Er4Zr5Co2As4 (P4/mbm)

The starting structure is that of Zr9Ni2P4 (P4/mbm), with the Zr on one of its sites replaced by Er, Ni replaced by Co, and P replaced by As.

VASP relaxed the atoms and the lattice in PBE, with PBE PAW potentials (Co, As, Zr_sv, Er_3), a 520 eV cutoff, Gaussian smearing of 0.1 eV and 2×2×7 k-points along the computed cell's own vectors. The spins are collinear and spin–orbit coupling is left out, so no moment has an orbital part. An atom's moment is the part within a sphere round it, so the atoms' moments needn't add up to the cell's.

Computing times, on virtual CPUs of a shared Intel Xeon server
Method | k-points | Work | Runs | Total CPU time
PBE (VASP) | 2×2×7 | 1 cell of 30 atoms, relaxed | 4 | 11 h
A total includes any relaxation, mostly from another method's geometry, and further runs for band edges, spin states, other properties or references, whose cells and meshes can differ.

The 4f electrons of Er are frozen in the core, as in Er³⁺, so no computed moment includes theirs. By Hund's rules the free ion has 9 μB, from spin and orbit together, and a crystal's field can lower that. The PBE formation energy is against the pure elements, each relaxed by the same method, and has no fitted corrections. In a test on known compounds, such values lay typically 0.05 eV per atom from measured enthalpies, and over 0.18 in one case of ten. It doesn't show whether the crystal is stable against other compounds.

The crystal is tetragonal (P4/mbm). Its 30-atom cell in extended XYZ format, in Å:
30
Lattice="12.6532 0 0 0 12.6532 0 0 0 3.8115" pbc="T T T"
Co 3.176 3.15 0
Co 3.15 9.477 0
Co 9.503 3.176 0
Co 9.477 9.503 0
As 2.926 0.687 0
As 0.687 9.727 0
As 11.967 2.926 0
As 9.727 11.967 0
As 3.4 7.013 0
As 9.253 5.64 0
As 7.013 9.253 0
As 5.64 3.4 0
Zr 0 0 0
Zr 6.327 6.327 0
Zr 1.193 5.134 0
Zr 5.134 11.46 0
Zr 7.52 1.193 0
Zr 11.46 7.52 0
Zr 4.864 1.463 1.906
Zr 1.463 7.789 1.906
Zr 11.191 4.864 1.906
Zr 7.789 11.191 1.906
Er 1.42 2.336 1.906
Er 2.336 11.233 1.906
Er 10.317 1.42 1.906
Er 11.233 10.317 1.906
Er 4.907 8.663 1.906
Er 7.746 3.99 1.906
Er 8.663 7.746 1.906
Er 3.99 4.907 1.906

Spin moments in μB, without the 4f electrons of Er, in the same order of atoms:
PBE: 0.00 0.00 0.00 0.00 0.00 0.00 0.00 0.00 0.00 0.00 0.00 0.00 0.00 0.00 0.00 0.00 0.00 0.00 0.00 0.00 0.00 0.00 0.00 0.00 0.00 0.00 0.00 0.00 0.00 0.00

Net spin moment of the 30-atom cell, without the 4f electrons of Er: PBE gives 0.02 μB
Formation energy: PBE gives −0.768 eV/atom
Volume: PBE gives 20.34 Å³ per atom

In PBE the state given has no atom with a moment of 0.1 μB or more, and no gap or one of under 0.1 eV. Its spins started with sizes of 2.5 μB on Co. The crystal was first relaxed from a start with parallel spins, and two other patterns of signs were then tried at that geometry. Both ended with much the same moments as the first. An order that wasn't tried may lie lower. The relaxation kept the symmetry of the atoms and their starting spins. Any distortions of under 0.02 Å were then averaged out.